Relaxed structures: MnFePdSi

Films of MnFePdSi with (110) faces were cut to different thicknesses. Each has the bulk's composition, and bare surfaces. The in-plane lattice was held at the bulk's, and all atoms relaxed.

The (110) surface of MnFePdSi (F-43m), 4.1 Å film, spin-polarized, relaxed in PBEsol:
8
Lattice="5.8095 0 0 0 4.1079 0 0 0 15.054" pbc="T T F"
Mn 5.642 2.054 6.294
Pd 1.575 0 6.41
Si 3.055 2.054 6.628
Fe 4.251 0 6.829
Fe 1.347 2.054 8.225
Si 0.15 0 8.426
Pd 4.48 2.054 8.644
Mn 2.738 0 8.76

The (110) surface of MnFePdSi (F-43m), 8.2 Å film, spin-polarized, relaxed in PBEsol:
16
Lattice="5.8095 0 0 0 4.1079 0 0 0 19.1619" pbc="T T F"
Mn 5.712 2.054 6.356
Pd 1.498 0 6.509
Si 2.963 2.054 6.565
Fe 4.271 0 6.679
Si 0.031 0 8.503
Mn 2.919 0 8.549
Fe 1.457 2.054 8.544
Pd 4.388 2.054 8.607
Pd 1.483 0 10.555
Fe 4.362 0 10.618
Mn 0.014 2.054 10.613
Si 2.936 2.054 10.659
Fe 1.366 2.054 12.483
Si 0.058 0 12.597
Pd 4.402 2.054 12.652
Mn 2.807 0 12.806
